Relaxed structures: GaSn3C3N

In GaSn3C3N, every Ga atom was replaced by Al, Sc or In. Each began in the structure of GaSn3C3N, and the atoms and the lattice relaxed within its symmetry.

GaSn3C3N (Pm), relaxed in HSE06 (our DFT code):
{"group": "Pm", "cell": {"a": 5.654, "b": 3.489, "c": 6.003, "beta": 90.12}, "sites": [["C", "1a", 0.127, 0, 0.6807], ["C", "1a", 0.6419, 0, 0.0075], ["C", "1b", 0.6263, 0.5, 0.5009], ["Ga", "1a", 0.0019, 0, 0.0002], ["N", "1b", 0.1231, 0.5, 0.1612], ["Sn", "1a", 0.5076, 0, 0.6741], ["Sn", "1b", 0.0065, 0.5, 0.5048], ["Sn", "1b", 0.5055, 0.5, 0.1653]]}

AlSn3C3N (Pm), relaxed in PBEsol (our DFT code):
{"group": "Pm", "cell": {"a": 5.642, "b": 3.47, "c": 5.991, "beta": 90.39}, "sites": [["Al", "1a", 0.0065, 0, 0.0051], ["C", "1a", 0.1249, 0, 0.6852], ["C", "1a", 0.6485, 0, 0.008], ["C", "1b", 0.6245, 0.5, 0.5002], ["N", "1b", 0.1169, 0.5, 0.1523], ["Sn", "1a", 0.5072, 0, 0.6753], ["Sn", "1b", 0.0057, 0.5, 0.5052], ["Sn", "1b", 0.5057, 0.5, 0.1633]]}

AlSn3C3N (Pm), relaxed in r2SCAN (our DFT code):
{"group": "Pm", "cell": {"a": 5.653, "b": 3.475, "c": 6.003, "beta": 90.38}, "sites": [["Al", "1a", 0.0063, 0, 0.0049], ["C", "1a", 0.1247, 0, 0.6857], ["C", "1a", 0.6489, 0, 0.0078], ["C", "1b", 0.6243, 0.5, 0.5], ["N", "1b", 0.117, 0.5, 0.1524], ["Sn", "1a", 0.507, 0, 0.6753], ["Sn", "1b", 0.0056, 0.5, 0.5055], ["Sn", "1b", 0.506, 0.5, 0.1632]]}

AlSn3C3N (Pm), relaxed in LDA (CP2K):
{"group": "Pm", "cell": {"a": 5.579, "b": 3.423, "c": 5.907, "beta": 90.3}, "sites": [["Al", "1a", 0.0059, 0, 0.0041], ["C", "1a", 0.1259, 0, 0.6829], ["C", "1a", 0.6462, 0, 0.0073], ["C", "1b", 0.625, 0.5, 0.5008], ["N", "1b", 0.1187, 0.5, 0.1542], ["Sn", "1a", 0.5065, 0, 0.6747], ["Sn", "1b", 0.0046, 0.5, 0.5066], ["Sn", "1b", 0.5072, 0.5, 0.1643]]}

ScSn3C3N (Pm), relaxed in PBEsol (our DFT code):
{"group": "Pm", "cell": {"a": 5.698, "b": 3.562, "c": 6.152, "beta": 90.26}, "sites": [["C", "1a", 0.1253, 0, 0.3348], ["C", "1a", 0.6263, 0, 0.9957], ["C", "1b", 0.6256, 0.5, 0.5001], ["N", "1b", 0.1247, 0.5, 0.8295], ["Sc", "1a", 0.0192, 0, 0.9876], ["Sn", "1a", 0.5057, 0, 0.3306], ["Sn", "1b", 0.0062, 0.5, 0.4948], ["Sn", "1b", 0.507, 0.5, 0.8323]]}

ScSn3C3N (Pm), relaxed in r2SCAN (our DFT code):
{"group": "Pm", "cell": {"a": 5.722, "b": 3.572, "c": 6.17, "beta": 90.27}, "sites": [["C", "1a", 0.1258, 0, 0.3355], ["C", "1a", 0.6249, 0, 0.9958], ["C", "1b", 0.6261, 0.5, 0.5003], ["N", "1b", 0.1258, 0.5, 0.8282], ["Sc", "1a", 0.0189, 0, 0.9877], ["Sn", "1a", 0.5056, 0, 0.3309], ["Sn", "1b", 0.0063, 0.5, 0.4948], ["Sn", "1b", 0.5065, 0.5, 0.8321]]}

ScSn3C3N (Pm), relaxed in LDA (CP2K):
{"group": "Pm", "cell": {"a": 5.638, "b": 3.51, "c": 6.07, "beta": 90.27}, "sites": [["C", "1a", 0.1265, 0, 0.3368], ["C", "1a", 0.6243, 0, 0.9964], ["C", "1b", 0.626, 0.5, 0.5], ["N", "1b", 0.1262, 0.5, 0.8275], ["Sc", "1a", 0.0193, 0, 0.9881], ["Sn", "1a", 0.5047, 0, 0.3311], ["Sn", "1b", 0.0047, 0.5, 0.4932], ["Sn", "1b", 0.5082, 0.5, 0.8321]]}

InSn3C3N (Pm), relaxed in PBEsol (our DFT code):
{"group": "Pm", "cell": {"a": 5.793, "b": 3.552, "c": 6.145, "beta": 90.08}, "sites": [["C", "1a", 0.1339, 0, 0.3377], ["C", "1a", 0.6186, 0, 0.9941], ["C", "1b", 0.6321, 0.5, 0.4982], ["In", "1a", 0.003, 0, 0.9985], ["N", "1b", 0.1336, 0.5, 0.8219], ["Sn", "1a", 0.5073, 0, 0.3303], ["Sn", "1b", 0.0077, 0.5, 0.4958], ["Sn", "1b", 0.5038, 0.5, 0.8289]]}

InSn3C3N (Pm), relaxed in r2SCAN (our DFT code):
{"group": "Pm", "cell": {"a": 5.809, "b": 3.562, "c": 6.163, "beta": 90.09}, "sites": [["C", "1a", 0.134, 0, 0.3383], ["C", "1a", 0.6178, 0, 0.994], ["C", "1b", 0.6322, 0.5, 0.4983], ["In", "1a", 0.0034, 0, 0.9982], ["N", "1b", 0.134, 0.5, 0.8211], ["Sn", "1a", 0.5072, 0, 0.3304], ["Sn", "1b", 0.0078, 0.5, 0.496], ["Sn", "1b", 0.5035, 0.5, 0.8288]]}

InSn3C3N (Pm), relaxed in LDA (CP2K):
{"group": "Pm", "cell": {"a": 5.733, "b": 3.501, "c": 6.063, "beta": 90.08}, "sites": [["C", "1a", 0.135, 0, 0.34], ["C", "1a", 0.6162, 0, 0.9943], ["C", "1b", 0.633, 0.5, 0.4979], ["In", "1a", 0.002, 0, 0.9994], ["N", "1b", 0.1355, 0.5, 0.8197], ["Sn", "1a", 0.5065, 0, 0.3305], ["Sn", "1b", 0.0072, 0.5, 0.4951], ["Sn", "1b", 0.5044, 0.5, 0.8284]]}

ScSn3C3N (Pm), held on the lattice of GaSn3C3N, relaxed in HSE06 (our DFT code):
{"group": "Pm", "cell": {"a": 5.654, "b": 3.489, "c": 6.003, "beta": 90.12}, "sites": [["C", "1a", 0.1277, 0, 0.6641], ["C", "1a", 0.6255, 0, 0.0049], ["C", "1b", 0.6269, 0.5, 0.5004], ["N", "1b", 0.1276, 0.5, 0.172], ["Sc", "1a", 0.0169, 0, 0.0117], ["Sn", "1a", 0.5051, 0, 0.6688], ["Sn", "1b", 0.0047, 0.5, 0.5054], ["Sn", "1b", 0.5054, 0.5, 0.1674]]}

ScSn3C3N (Pm), held on the lattice of GaSn3C3N, relaxed in PBEsol (our DFT code):
{"group": "Pm", "cell": {"a": 5.663, "b": 3.49, "c": 6.005, "beta": 90.15}, "sites": [["C", "1a", 0.1273, 0, 0.6657], ["C", "1a", 0.6282, 0, 0.0048], ["C", "1b", 0.6265, 0.5, 0.5003], ["N", "1b", 0.1267, 0.5, 0.1705], ["Sc", "1a", 0.0168, 0, 0.0121], ["Sn", "1a", 0.5048, 0, 0.6691], ["Sn", "1b", 0.0042, 0.5, 0.5056], ["Sn", "1b", 0.5056, 0.5, 0.1667]]}

ScSn3C3N (Pm), held on the lattice of GaSn3C3N, relaxed in r2SCAN (our DFT code):
{"group": "Pm", "cell": {"a": 5.676, "b": 3.498, "c": 6.018, "beta": 90.14}, "sites": [["C", "1a", 0.1276, 0, 0.6649], ["C", "1a", 0.6267, 0, 0.0046], ["C", "1b", 0.6269, 0.5, 0.5002], ["N", "1b", 0.1275, 0.5, 0.1718], ["Sc", "1a", 0.0166, 0, 0.0119], ["Sn", "1a", 0.5048, 0, 0.6688], ["Sn", "1b", 0.0045, 0.5, 0.5056], ["Sn", "1b", 0.5054, 0.5, 0.1669]]}

ScSn3C3N (Pm), held on the lattice of GaSn3C3N, relaxed in LDA (CP2K):
{"group": "Pm", "cell": {"a": 5.603, "b": 3.443, "c": 5.924, "beta": 90.09}, "sites": [["C", "1a", 0.1284, 0, 0.6633], ["C", "1a", 0.6256, 0, 0.004], ["C", "1b", 0.6267, 0.5, 0.5005], ["N", "1b", 0.1284, 0.5, 0.1725], ["Sc", "1a", 0.0168, 0, 0.0117], ["Sn", "1a", 0.504, 0, 0.6685], ["Sn", "1b", 0.0029, 0.5, 0.5072], ["Sn", "1b", 0.5071, 0.5, 0.167]]}
